Relaxed structures: Pt6Ni5P

Films of Pt6Ni5P with (001) faces were cut to different thicknesses. Each has the bulk's composition, and bare surfaces. Indices refer to the conventional cell of the ordered crystal (Immm). The in-plane lattice was held at the bulk's, and all atoms relaxed.

Pt6Ni5P (Immm), spin-polarized, relaxed in PBEsol:
{"group": "Immm", "cell": {"a": 3.918, "b": 6.902, "c": 11.468}, "sites": [["Ni", "2a", 0, 0, 0], ["Ni", "4i", 0, 0, 0.3106], ["Ni", "4j", 0, 0.5, 0.3455], ["P", "2d", 0, 0.5, 0], ["Pt", "4h", 0, 0.2219, 0.5], ["Pt", "8l", 0, 0.2665, 0.1641]]}

The (001) surface of Pt6Ni5P (Immm), 5.7 Å film, spin-polarized, relaxed in r2SCAN:
12
Lattice="6.9909 0 0 0 3.9428 0 0 0 17.3426" pbc="T T F"
Ni 0 0 6.43
Pt 1.616 1.971 6.849
Pt 5.375 1.971 6.849
Ni 3.495 0 6.973
Pt 1.533 0 8.671
Pt 5.458 0 8.671
P 0 1.971 8.671
Ni 3.495 1.971 8.671
Ni 3.495 0 10.369
Pt 1.616 1.971 10.494
Pt 5.375 1.971 10.494
Ni 0 0 10.913

The (001) surface of Pt6Ni5P (Immm), 5.7 Å film, spin-polarized, relaxed in PBEsol:
12
Lattice="6.9021 0 0 0 3.9173 0 0 0 17.3426" pbc="T T F"
Ni 0 0 6.52
Pt 1.597 1.959 6.849
Pt 5.305 1.959 6.849
Ni 3.451 0 6.987
Pt 1.528 0 8.671
Pt 5.374 0 8.671
P 0 1.959 8.671
Ni 3.451 1.959 8.671
Ni 3.451 0 10.356
Pt 1.597 1.959 10.493
Pt 5.305 1.959 10.493
Ni 0 0 10.823

The (001) surface of Pt6Ni5P (Immm), 11.5 Å film, spin-polarized, relaxed in r2SCAN:
24
Lattice="6.9909 0 0 0 3.9428 0 0 0 23.0767" pbc="T T F"
Ni 0 0 6.533
Pt 2.023 1.971 6.657
Pt 4.968 1.971 6.657
Ni 3.495 0 7.01
P 0 1.971 7.615
Pt 1.501 0 8.699
Pt 5.49 0 8.699
Ni 3.495 1.971 8.762
Ni 3.495 0 10.405
Pt 1.658 1.971 10.59
Pt 5.333 1.971 10.59
Ni 0 0 10.775
Ni 3.495 1.971 12.302
Pt 1.838 0 12.487
Pt 5.153 0 12.487
Ni 0 1.971 12.672
Ni 0 0 14.315
Pt 1.994 1.971 14.378
Pt 4.997 1.971 14.378
P 3.495 0 15.462
Ni 0 1.971 16.066
Pt 1.473 0 16.42
Pt 5.518 0 16.42
Ni 3.495 1.971 16.543

The (001) surface of Pt6Ni5P (Immm), 11.5 Å film, spin-polarized, relaxed in PBEsol:
24
Lattice="6.9021 0 0 0 3.9173 0 0 0 23.0767" pbc="T T F"
Ni 0 0 6.575
Pt 1.976 1.959 6.71
Pt 4.926 1.959 6.71
Ni 3.451 0 7.023
P 0 1.959 7.768
Pt 1.481 0 8.713
Pt 5.421 0 8.713
Ni 3.451 1.959 8.799
Ni 3.451 0 10.434
Pt 1.623 1.959 10.598
Pt 5.279 1.959 10.598
Ni 0 0 10.776
Ni 3.451 1.959 12.3
Pt 1.828 0 12.479
Pt 5.074 0 12.479
Ni 0 1.959 12.643
Ni 0 0 14.278
Pt 1.97 1.959 14.363
Pt 4.932 1.959 14.363
P 3.451 0 15.309
Ni 0 1.959 16.053
Pt 1.475 0 16.367
Pt 5.427 0 16.367
Ni 3.451 1.959 16.502

The (001) surface of Pt6Ni5P (Immm), 17.2 Å film, spin-polarized, relaxed in r2SCAN:
36
Lattice="6.9909 0 0 0 3.9428 0 0 0 28.8109" pbc="T T F"
Ni 0 0 6.541
Pt 2.023 1.971 6.666
Pt 4.968 1.971 6.666
Ni 3.495 0 7.005
P 0 1.971 7.619
Pt 1.511 0 8.696
Pt 5.48 0 8.696
Ni 3.495 1.971 8.782
Ni 3.495 0 10.403
Pt 1.627 1.971 10.572
Pt 5.364 1.971 10.572
Ni 0 0 10.769
Ni 3.495 1.971 12.206
Pt 1.844 0 12.511
Pt 5.147 0 12.511
Ni 0 1.971 12.65
Ni 0 0 14.405
P 3.495 0 14.405
Pt 1.976 1.971 14.405
Pt 5.015 1.971 14.405
Ni 0 1.971 16.161
Pt 1.844 0 16.3
Pt 5.147 0 16.3
Ni 3.495 1.971 16.605
Ni 0 0 18.042
Pt 1.627 1.971 18.238
Pt 5.364 1.971 18.238
Ni 3.495 0 18.408
Ni 3.495 1.971 20.029
Pt 1.511 0 20.115
Pt 5.48 0 20.115
P 0 1.971 21.192
Ni 3.495 0 21.806
Pt 2.023 1.971 22.145
Pt 4.968 1.971 22.145
Ni 0 0 22.27

The (001) surface of Pt6Ni5P (Immm), 17.2 Å film, spin-polarized, relaxed in PBEsol:
36
Lattice="6.9021 0 0 0 3.9173 0 0 0 28.8109" pbc="T T F"
Ni 0 0 6.577
Pt 1.978 1.959 6.717
Pt 4.924 1.959 6.717
Ni 3.451 0 7.032
P 0 1.959 7.769
Pt 1.482 0 8.711
Pt 5.42 0 8.711
Ni 3.451 1.959 8.816
Ni 3.451 0 10.436
Pt 1.596 1.959 10.592
Pt 5.307 1.959 10.592
Ni 0 0 10.787
Ni 3.451 1.959 12.226
Pt 1.824 0 12.521
Pt 5.078 0 12.521
Ni 0 1.959 12.646
Ni 0 0 14.405
P 3.451 0 14.405
Pt 1.937 1.959 14.405
Pt 4.965 1.959 14.405
Ni 0 1.959 16.165
Pt 1.824 0 16.29
Pt 5.078 0 16.29
Ni 3.451 1.959 16.585
Ni 0 0 18.024
Pt 1.596 1.959 18.219
Pt 5.307 1.959 18.219
Ni 3.451 0 18.375
Ni 3.451 1.959 19.995
Pt 1.482 0 20.1
Pt 5.42 0 20.1
P 0 1.959 21.042
Ni 3.451 0 21.779
Pt 1.978 1.959 22.094
Pt 4.924 1.959 22.094
Ni 0 0 22.233
